Relaxed structures: P2WO8

In P2WO8, one O atom in 32 (site 4 of 6) was replaced by H or S. All runs used one cell of 44 atoms, in which the atoms and the lattice relaxed.

P2WO8 (P-1), relaxed in r2SCAN+rVV10:
{"group": "P-1", "cell": {"a": 5.148, "b": 6.901, "c": 8.114, "alpha": 101.9, "beta": 108.48, "gamma": 90.0}, "sites": [["O", "2i", 0.0127, 0.7553, 0.0253], ["O", "2i", 0.1479, 0.4988, 0.7716], ["O", "2i", 0.1529, 0.8912, 0.776], ["O", "2i", 0.2404, 0.8813, 0.48], ["O", "2i", 0.2425, 0.361, 0.4848], ["O", "2i", 0.3733, 0.1872, 0.7465], ["O", "2i", 0.3762, 0.5012, 0.2283], ["O", "2i", 0.3767, 0.1087, 0.2238], ["P", "2i", 0.3367, 0.9532, 0.6731], ["P", "2i", 0.3406, 0.3866, 0.6811], ["W", "2i", 0.0995, 0.2942, 0.1991]]}

P2WO8 (started in P-1), relaxed in rVV10 (doubtful: it relaxed to a cell whose proportions differ from the given one's by over 8%):
{"group": "C2/m", "cell": {"a": 15.506, "b": 5.212, "c": 6.993, "beta": 102.59}, "sites": [["O", "4i", 0.0141, 0, 0.7547], ["O", "4i", 0.1242, 0.5, 0.8111], ["O", "4i", 0.2409, 0, 0.8828], ["O", "4i", 0.2426, 0, 0.3588], ["O", "8j", 0.1101, 0.2649, 0.1071], ["O", "8j", 0.1135, 0.2622, 0.5008], ["P", "4i", 0.1588, 0.5, 0.6134], ["P", "4i", 0.1622, 0.5, 0.0456], ["W", "4i", 0.0988, 0, 0.2936]]}

H substituting for O (site 4 of 6) in P2WO8 (P-1), 1 in 32, spin-polarized, relaxed in r2SCAN+rVV10:
44
Lattice="-7.709 2.5978 0.0643 1.4454 5.2005 -6.7403 1.4427 -5.1992 -6.7398" pbc="T T T"
O 2.344 0.016 -11.822
W -3.711 2.6 -11.437
O -1.621 2.598 -10.955
P -0.14 2.595 -10.843
O 0.452 1.365 -10.158
O 0.398 -1.377 -10.065
O -3.789 1.233 -10.05
O -3.785 3.968 -10.048
P -3.248 0.008 -9.301
O -1.771 0.007 -9.136
W 0.36 0.06 -8.729
O -5.711 2.594 -8.286
O -4.038 -0.001 -7.947
O -4.033 5.201 -7.947
O -2.465 -2.605 -7.609
O -0.142 1.391 -7.45
O -2.407 2.604 -7.455
O -0.135 3.806 -7.463
O -0.169 -3.831 -7.413
P -1.022 -2.602 -7.436
O -0.177 -1.369 -7.396
P -1.009 2.604 -7.023
P -3.805 -0.01 -6.369
P -3.809 5.21 -6.368
O -4.69 -1.227 -5.945
O -2.419 -0.054 -5.91
O -4.66 1.214 -5.934
O -4.664 3.985 -5.937
O -2.424 5.255 -5.905
O -4.695 6.426 -5.948
H -0.977 -2.618 -5.375
O -0.767 2.613 -5.443
O 0.942 -0.008 -5.092
W -5.113 2.601 -4.694
O -3.033 2.601 -4.255
P -1.55 2.601 -4.091
O -0.988 -1.369 -3.436
O -5.208 1.234 -3.301
O -1.043 1.37 -3.345
O -5.211 3.967 -3.305
P -4.687 -0.007 -2.561
O -3.211 -0.008 -2.399
W -1.078 -0.063 -2.006
O -7.15 2.599 -1.562

S substituting for O (site 4 of 6) in P2WO8 (P-1), 1 in 32, relaxed in r2SCAN+rVV10:
44
Lattice="-8.0788 2.3543 -0.0153 1.5561 5.132 -6.8095 1.3254 -5.1415 -6.8615" pbc="T T T"
O -5.562 2.479 -11.909
W -3.893 2.512 -11.67
O -1.772 2.586 -11.357
P -0.346 2.502 -10.973
O 0.2 -1.534 -10.532
O 0.041 1.098 -10.498
O -3.865 1.163 -10.263
O -3.909 3.844 -10.242
O 0.085 3.45 -9.848
P -3.438 -0.07 -9.456
O -1.972 -0.153 -9.247
W 0.173 -0.183 -9.1
O 1.841 -0.119 -8.85
O -4.29 -0.018 -8.135
O -4.219 5.031 -8.1
O -0.196 -1.666 -7.995
O -0.206 1.16 -7.74
O -2.464 2.384 -7.682
O -2.62 -2.558 -7.632
O -0.512 -3.994 -7.482
P -1.205 -2.618 -7.271
O -0.239 3.601 -7.318
P -1.104 2.304 -7.148
P -4.144 -0.047 -6.543
P -3.95 5.06 -6.52
O -5.072 -1.248 -6.15
O -5.011 1.176 -6.106
O -2.559 5.039 -6.083
O -4.79 6.302 -6.085
O -2.783 -0.073 -6.024
O -4.839 3.874 -6.043
O -0.969 2.057 -5.576
S -0.473 -2.028 -5.452
O -6.966 2.641 -5.006
W -5.3 2.526 -4.768
O -3.207 2.405 -4.397
P -1.728 2.303 -4.222
O -5.402 1.151 -3.388
O -1.307 1.139 -3.309
O -5.309 3.851 -3.347
P -4.935 -0.096 -2.621
O -3.478 -0.127 -2.358
W -1.383 -0.203 -1.836
O 0.292 -0.185 -1.625

S substituting for O (site 4 of 6) in P2WO8 (P-1), 1 in 32, relaxed in rVV10 (doubtful: it relaxed to a cell whose proportions differ from the given one's by over 8%):
44
Lattice="-8.0741 2.4033 0.0145 1.5688 5.1989 -6.91 1.362 -5.2074 -6.9559" pbc="T T T"
O 2.499 0.106 -12.073
W -3.882 2.55 -11.816
O -1.739 2.646 -11.495
P -0.295 2.539 -11.113
O 0.274 -1.541 -10.643
O 0.078 1.117 -10.619
O -3.851 1.185 -10.387
O -3.922 3.906 -10.374
P -3.424 -0.067 -9.573
O -1.946 -0.152 -9.338
W 0.231 -0.167 -9.191
O -6.15 2.314 -8.935
O -4.315 -0.024 -8.246
O -4.235 5.113 -8.21
O -0.121 -1.66 -8.055
O -0.143 1.199 -7.82
O -2.436 2.434 -7.757
O -2.58 -2.593 -7.738
O -0.432 -4.028 -7.59
P -1.154 -2.647 -7.355
O -0.176 3.669 -7.412
P -1.057 2.36 -7.227
P -4.135 -0.051 -6.63
P -3.949 5.138 -6.606
O -5.082 -1.26 -6.222
O -5.01 1.192 -6.185
O -2.542 5.126 -6.166
O -4.812 6.388 -6.157
O -2.751 -0.08 -6.122
O -4.849 3.93 -6.131
O -0.898 2.116 -5.63
S -0.413 -2.077 -5.508
O -6.988 2.665 -5.077
W -5.298 2.564 -4.831
O -3.183 2.449 -4.457
P -1.688 2.351 -4.266
O -5.406 1.176 -3.424
O -1.262 1.162 -3.355
O -5.333 3.911 -3.393
O -1.4 -1.693 -3.076
P -4.94 -0.088 -2.645
O -3.466 -0.135 -2.381
W -1.335 -0.192 -1.86
O -7.712 2.241 -1.627
